Computed properties of Ba2CaMgPt4Ga4 (C2/m)

Ba2CaMgPt4Ga4 was built from BaCaPt2Ga2 (P-3m1) by replacing 50% of the Ca by Mg in an ordered pattern.

The geometry is from PBEsol (GPAW, 550 eV cutoff) under symmetry constraints. Values from the machine-learned potential MACE-MPA-0 follow a separate relaxation.

Computing times, on virtual CPUs of a shared Intel Xeon server
Method | k-points | One run
PBEsol (GPAW) | 8×8×8 | 13 min on 8 CPUs
r2SCAN (VASP) | 8×8×8 | not given
MACE-MPA-0 | n/a | under 1 s on 1 CPU
One run is the wall time to compute the 12-atom cell from scratch, at fixed geometry with those k-points, plus any analysis of its bands, orbitals and charges, which differs between methods.

The density of states is a broadened average over interpolated bands, and can be 20% or more from the value at the Fermi level itself.

Monoclinic, C2/m (No. 12), with a = 16.993 Å, b = 4.455 Å, c = 7.792 Å, β = 116.9°
Mg 2a (0, 0, 0)
Ca 2d (0, 1/2, 1/2)
Ga 4i (0.0936, 0, 0.421), 4i (0.4118, 0, 0.073)
Ba 4i (0.2490, 0, 0.246)
Pt 4i (0.0911, 0, 0.764), 4i (0.5896, 0, 0.252)

At 0 K, MACE-MPA-0 finds no imaginary vibration in a supercell of 24 atoms. Its PBEsol energy of mixing from BaCaPt2Ga2 and BaMgPt2Ga2 in the P-3m1 structure is +9 meV/atom.

Property | PBEsol | MACE-MPA-0
Formation energy (eV/atom) | −0.767 | −0.804
Volume per atom (Å³) | 21.91 | 22.83
Bulk modulus (GPa) | n/a | 62
Density of states within 0.4 eV of E_F (states/eV per atom) | 0.52 | n/a

It has no band gap in PBEsol, and the states at the Fermi level are mainly Pt d, Ga p and Pt p.